Relaxed structures: MnCo3Ni12

In MnCo3Ni12, every Co atom was replaced by Fe, Pd or Pt. Each began in the structure of MnCo3Ni12, and the atoms and the lattice relaxed within its symmetry.

MnPt3Ni12 (P4/mmm), held on the lattice of MnCo3Ni12, spin-polarized, relaxed in PBEsol:
{"group": "P4/mmm", "cell": {"a": 3.475, "c": 13.935}, "sites": [["Mn", "1a", 0, 0, 0], ["Ni", "1c", 0.5, 0.5, 0], ["Ni", "1d", 0.5, 0.5, 0.5], ["Ni", "2h", 0.5, 0.5, 0.2449], ["Ni", "4i", 0, 0.5, 0.118], ["Ni", "4i", 0, 0.5, 0.3729], ["Pt", "1b", 0, 0, 0.5], ["Pt", "2g", 0, 0, 0.2464]]}

MnPt3Ni12 (P4/mmm), held on the lattice of MnCo3Ni12, spin-polarized, relaxed in r2SCAN (doubtful):
{"group": "P4/mmm", "cell": {"a": 3.501, "c": 14.047}, "sites": [["Mn", "1a", 0, 0, 0], ["Ni", "1c", 0.5, 0.5, 0], ["Ni", "1d", 0.5, 0.5, 0.5], ["Ni", "2h", 0.5, 0.5, 0.246], ["Ni", "4i", 0, 0.5, 0.1202], ["Ni", "4i", 0, 0.5, 0.3732], ["Pt", "1b", 0, 0, 0.5], ["Pt", "2g", 0, 0, 0.2477]]}
